Relaxed structures: InGa

In InGa, every In atom was replaced by Sn, Gd or Hg. Each began in the structure of InGa, and the atoms and the lattice relaxed within its symmetry.

InGa (Aem2), relaxed in revPBE (SIESTA):
{"group": "Aem2", "cell": {"a": 10.181, "b": 5.04, "c": 8.237}, "sites": [["Ga", "4c", 0.077, 0.25, 0.373], ["Ga", "4c", 0.1396, 0.25, 0.0592], ["In", "4c", 0.2859, 0.25, 0.6244], ["In", "4c", 0.4179, 0.25, 0.9433]]}

SnGa (Aem2), relaxed in r2SCAN (VASP):
{"group": "Aem2", "cell": {"a": 11.831, "b": 4.22, "c": 8.15}, "sites": [["Ga", "4c", 0.0676, 0.25, 0.4272], ["Ga", "4c", 0.1211, 0.25, 0.1279], ["Sn", "4c", 0.286, 0.25, 0.5682], ["Sn", "4c", 0.4063, 0.25, 0.8768]]}

SnGa (Aem2), relaxed in PBE (VASP):
{"group": "Aem2", "cell": {"a": 11.961, "b": 4.283, "c": 8.321}, "sites": [["Ga", "4c", 0.0689, 0.25, 0.426], ["Ga", "4c", 0.1217, 0.25, 0.1268], ["Sn", "4c", 0.2883, 0.25, 0.5694], ["Sn", "4c", 0.4074, 0.25, 0.8778]]}

SnGa (Aem2), relaxed in revPBE (SIESTA):
{"group": "Aem2", "cell": {"a": 12.115, "b": 4.338, "c": 8.453}, "sites": [["Ga", "4c", 0.0691, 0.25, 0.4283], ["Ga", "4c", 0.1224, 0.25, 0.1289], ["Sn", "4c", 0.2895, 0.25, 0.5674], ["Sn", "4c", 0.4071, 0.25, 0.8753]]}

HgGa (Aem2), relaxed in r2SCAN (VASP):
{"group": "Aem2", "cell": {"a": 10.798, "b": 4.715, "c": 7.226}, "sites": [["Ga", "4c", 0.0849, 0.25, 0.3453], ["Ga", "4c", 0.1409, 0.25, 0.0045], ["Hg", "4c", 0.272, 0.25, 0.6489], ["Hg", "4c", 0.4211, 0.25, 0.0013]]}

HgGa (Aem2), relaxed in PBE (VASP):
{"group": "Aem2", "cell": {"a": 11.02, "b": 4.818, "c": 7.388}, "sites": [["Ga", "4c", 0.0834, 0.25, 0.3417], ["Ga", "4c", 0.1432, 0.25, 0.0004], ["Hg", "4c", 0.2688, 0.25, 0.6504], ["Hg", "4c", 0.4207, 0.25, 0.0075]]}

HgGa (Aem2), held on the lattice of InGa, relaxed in r2SCAN (VASP):
{"group": "Aem2", "cell": {"a": 9.714, "b": 4.924, "c": 8.041}, "sites": [["Ga", "4c", 0.05, 0.25, 0.3882], ["Ga", "4c", 0.1507, 0.25, 0.0973], ["Hg", "4c", 0.2809, 0.25, 0.5961], ["Hg", "4c", 0.4146, 0.25, 0.9184]]}

HgGa (Aem2), held on the lattice of InGa, relaxed in PBE (VASP):
{"group": "Aem2", "cell": {"a": 9.934, "b": 4.994, "c": 8.168}, "sites": [["Ga", "4c", 0.0541, 0.25, 0.385], ["Ga", "4c", 0.1466, 0.25, 0.0908], ["Hg", "4c", 0.2802, 0.25, 0.6013], ["Hg", "4c", 0.4137, 0.25, 0.9229]]}

HgGa (Aem2), held on the lattice of InGa, relaxed in revPBE (SIESTA):
{"group": "Aem2", "cell": {"a": 10.179, "b": 5.039, "c": 8.239}, "sites": [["Ga", "4c", 0.0512, 0.25, 0.3836], ["Ga", "4c", 0.1585, 0.25, 0.0896], ["Hg", "4c", 0.2724, 0.25, 0.6084], ["Hg", "4c", 0.4188, 0.25, 0.9184]]}
